Relaxed structures: TiPtSe4

In TiPtSe4, one Se atom in 16 (next to 3 Ti) was replaced by S or As. All runs used one cell of 24 atoms, in which the atoms and the lattice relaxed.

S substituting for Se (next to 3 Ti) in TiPtSe4 (P-3m1), 1 in 16, relaxed in PBE+D3(BJ) (VASP):
{"group": "P3m1", "cell": {"a": 7.258, "c": 10.812}, "sites": [["Pt", "1c", "2/3", "1/3", 0.0011], ["Pt", "3d", 0.1666, 0.3332, 0.9996], ["S", "1a", 0, 0, 0.3762], ["Se", "1a", 0, 0, 0.8742], ["Se", "1b", "1/3", "2/3", 0.1249], ["Se", "1b", "1/3", "2/3", 0.6348], ["Se", "3d", 0.0009, 0.5004, 0.3608], ["Se", "3d", 0.3319, 0.1659, 0.126], ["Se", "3d", 0.335, 0.1675, 0.6379], ["Se", "3d", 0.5004, 0.0008, 0.8747], ["Ti", "1c", "2/3", "1/3", 0.4978], ["Ti", "3d", 0.1633, 0.3265, 0.498]]}

As substituting for Se (next to 3 Ti) in TiPtSe4 (P-3m1), 1 in 16, relaxed in PBE+D3(BJ) (VASP):
{"group": "P3m1", "cell": {"a": 7.274, "c": 10.729}, "sites": [["As", "1a", 0, 0, 0.357], ["Pt", "1c", "2/3", "1/3", 0.003], ["Pt", "3d", 0.1666, 0.3332, 0.0017], ["Se", "1a", 0, 0, 0.8756], ["Se", "1b", "1/3", "2/3", 0.1271], ["Se", "1b", "1/3", "2/3", 0.6355], ["Se", "3d", 0.3307, 0.1653, 0.1288], ["Se", "3d", 0.3335, 0.1668, 0.6367], ["Se", "3d", 0.5002, 0.0005, 0.8759], ["Se", "3d", 0.5006, 0.0011, 0.3602], ["Ti", "1c", "2/3", "1/3", 0.498], ["Ti", "3d", 0.1648, 0.3296, 0.4979]]}
